BeAg2SnTe3Se (P1)

BeAg2SnTe3Se was modelled from BeAg2SnSe4 (I-4) by replacing 75% of the Se by Te in an ordered pattern.

Structure relaxed by HSE06 in our DFT code. Relaxed separately: r2SCAN (our DFT code) and the machine-learned potential MACE-MPA-0.

Computing times, on virtual CPUs of a shared AMD EPYC server
Method | k-points | One run
HSE06 (our DFT code) | 3×3×3 | 2.6 min on 1 CPU
r2SCAN (our DFT code) | 6×6×6 | 3 min on 2 CPUs
r2SCAN+D3(BJ) (our DFT code) | 6×6×6 | 3 min on 1 CPU
MACE-MPA-0 | n/a | under 1 s on 1 CPU
One run is the wall time to compute the 8-atom cell from scratch, at fixed geometry with those k-points, plus any analysis of its bands, orbitals and charges, which differs between methods. Semilocal runs correct the energies, forces and stresses of HSE06 (our DFT code) for a coarse k-mesh, and a single run's time leaves them out.

Spin-orbit coupling is left out of the properties listed below, though the crystal holds Te. The HSE06 k-mesh is coarse, which can put its gap about 0.05 eV off.

data_BeAg2SnTe3Se
_symmetry_space_group_name_H-M 'P1'
_symmetry_Int_Tables_number 1
_cell_length_a 6.228
_cell_length_b 6.311
_cell_length_c 7.302
_cell_angle_alpha 64.44
_cell_angle_beta 65.78
_cell_angle_gamma 89.97
loop_
_atom_site_label
_atom_site_fract_x
_atom_site_fract_y
_atom_site_fract_z
Be1 0.4917 0.4925 0.9865
Te1 0.8417 0.8289 0.7756
Te2 0.1606 0.6119 0.2257
Se1 0.3844 0.3964 0.7713
Te3 0.6131 0.1588 0.2274
Ag1 0.0117 0.0149 0.9943
Ag2 0.7382 0.2559 0.5141
Sn1 0.2585 0.7406 0.5051

Property | Method and value
Band gap (eV) | HSE06 gives 1.22, r2SCAN gives 0.69
Formation energy (eV/atom) | HSE06 gives −0.336, r2SCAN gives −0.288, MACE-MPA-0 gives −0.262
Volume per atom (Å³) | HSE06 gives 28.83, r2SCAN gives 28.81, MACE-MPA-0 gives 29.37
Bulk modulus (GPa) | MACE-MPA-0 gives 41

In HSE06 the gap is nearly direct. PBEsol in our DFT code disagrees on the band gap, giving 0.29 eV. SOGGA typically makes a semiconductor's gap 1.2 eV too narrow. SOGGA in the program VASP disagrees on the band gap, giving 0.30 eV.

At 0 K, HSE06 finds no imaginary vibration at the zone centre. Its HSE06 energy of mixing from BeAg2SnSe4 and BeAg2SnTe4 in the I-4 structure is +7 meV/atom.